Gd2AuSn4 (P-4m2)

This crystal was derived from Gd2AuBi4 (P-4m2; itself made from Dy2NiSb4 by substitution) by replacing Bi by Sn.

Method
The geometry is from PBEsol (VASP, 500 eV cutoff) under symmetry constraints. Values from the machine-learned potential SevenNet-0 follow a separate relaxation.

Computing times, on virtual CPUs of a shared server
Method | k-points | One run
PBEsol (VASP) | 8×8×4 | 4.2 min on 16 CPUs
SevenNet-0 | n/a | under 1 s on 1 CPU
One run is the wall time to compute the 7-atom cell from scratch, at fixed geometry with those k-points, plus any analysis of its bands, orbitals and charges, which differs between methods.

The density of states is a broadened average over interpolated bands, and can be 20% or more from the value at the Fermi level itself. PBEsol: Without U the 4f levels lie too near the Fermi level. The spins were started parallel, and another order may lie lower.

Properties
Formation energy (eV/atom): PBEsol gives −0.599, SevenNet-0 gives −0.589
Spin moment per atom (μB): PBEsol gives 2.00
Volume per atom (Å³): PBEsol gives 25.50, SevenNet-0 gives 26.91
Density of states at E_F (states/eV per atom): PBEsol gives 0.52

It has no band gap in PBEsol, and the states at the Fermi level are mainly Sn p and Gd f.

Stability
At 0 K, SevenNet-0 finds almost no stiffness against one strain.

Structure
Tetragonal, P-4m2 (No. 115), with a = 4.456 Å, c = 8.987 Å
Gd 2g (1/2, 0, 0.221)
Au 1b (1/2, 1/2, 0)
Sn 1c (1/2, 1/2, 1/2), 1d (0, 0, 1/2), 2g (0, 1/2, 0.186)